Relaxed structures: CoTe2

The crystal structure of CoTe2 was changed from Pnnm to octahedral (1T), pyrite or trigonal prismatic (2H). The composition was held, and the atoms and the lattice relaxed within each structure's symmetry.

CoTe2 (Pnnm), relaxed in rev-vdW-DF2 (VASP):
{"group": "Pnnm", "cell": {"a": 5.327, "b": 6.272, "c": 3.893}, "sites": [["Co", "2a", 0, 0, 0], ["Te", "4g", 0.2285, 0.3606, 0]]}

CoTe2 (Pa-3), relaxed in rev-vdW-DF2 (VASP):
{"group": "Pa-3", "cell": {"a": 6.282}, "sites": [["Co", "4b", 0, 0, 0.5], ["Te", "8c", 0.1355, 0.1355, 0.1355]]}

CoTe2 (P63/mmc), relaxed in rev-vdW-DF2 (VASP):
{"group": "P6_3/mmc", "cell": {"a": 3.621, "c": 12.22}, "sites": [["Co", "2c", "1/3", "2/3", 0.25], ["Te", "4f", "1/3", "2/3", 0.6277]]}

CoTe2 (P63/mmc), relaxed in LDA (Quantum ESPRESSO):
{"group": "P6_3/mmc", "cell": {"a": 3.557, "c": 11.925}, "sites": [["Co", "2c", "1/3", "2/3", 0.25], ["Te", "4f", "1/3", "2/3", 0.6248]]}
